Tetragonal FeCo3Cd4 from first principles

FeCo3Cd4 was built from FeCo3Al4 (P4/mmm) by replacing Al by Cd.

Method
Structure relaxed by PBEsol in the program VASP. Also run on that structure: r2SCAN (GPAW) and OFR2 (VASP). Relaxed separately: the machine-learned potential SevenNet-l3i5.

Computing times, on virtual CPUs of a shared AMD EPYC server
Method | k-points | One run
PBEsol (VASP) | 13×13×3 | not given
r2SCAN (GPAW) | 13×13×3 | 28 min on 8 CPUs
OFR2 (VASP) | 13×13×3 | not given
SevenNet-l3i5 | n/a | under 1 s on 1 CPU
PBEsol+DMFT (w2dynamics) | 12×12×2 | not given
One run is the wall time to compute the 8-atom cell from scratch, at fixed geometry with those k-points, plus any analysis of its bands, orbitals and charges, which differs between methods. DMFT's k-points and times are for primitive cells, which can have fewer atoms, and one run covers its bands and all the iterations of its loop.

The cell's proportions changed by 37% as it relaxed. A machine-learned potential finds that this structure, once disturbed, distorts and gains at least 67 meV per atom. OFR2 is an orbital-free form of r2SCAN, made for metals, which takes the density's Laplacian in place of the kinetic energy density. The density of states is a broadened average over interpolated bands, and can be 20% or more from the value at the Fermi level itself. The spins were started parallel, and another order may lie lower.

Structure
{"space_group": "P4/mmm (No. 123)", "abc_angstrom": [2.783, 2.783, 15.254], "angles": [90, 90, 90], "sites": [["Cd", "2h", 0.5, 0.5, 0.1307], ["Cd", "2h", 0.5, 0.5, 0.3768], ["Fe", "1a", 0, 0, 0], ["Co", "1b", 0, 0, 0.5], ["Co", "2g", 0, 0, 0.2536]]}

Properties
Property | Method and value
Formation energy (eV/atom) | PBEsol gives 0.397, SevenNet-l3i5 gives 0.370
Spin moment per atom (μB) | PBEsol gives 0.74, r2SCAN gives 0.95, OFR2 gives 0.85
Volume per atom (Å³) | PBEsol gives 14.77, SevenNet-l3i5 gives 15.83
Bulk modulus (GPa) | SevenNet-l3i5 gives 129
Density of states at E_F (states/eV per atom) | PBEsol gives 1.60, r2SCAN gives 0.48, OFR2 gives 0.64

It has no band gap in PBEsol, and the states at the Fermi level are mainly Co d. Dynamical mean-field theory (PBEsol+DMFT in w2dynamics; U = 7.3 eV and J = 0.88 eV on Co d; U = 6.6 eV and J = 0.82 eV on Fe d) describes the paramagnet at 600 K. Such results depend on U and J. The paramagnet is a bad metal, in which d electrons of Fe scatter too strongly to form quasiparticles, so it has no mass enhancement. It has unscreened d moments of up to 2.4 μB.

Stability
At 0 K, SevenNet-l3i5 finds it unstable, with imaginary vibration in a supercell of 32 atoms (down to 87i cm⁻¹). In PBEsol it is unstable against its elements.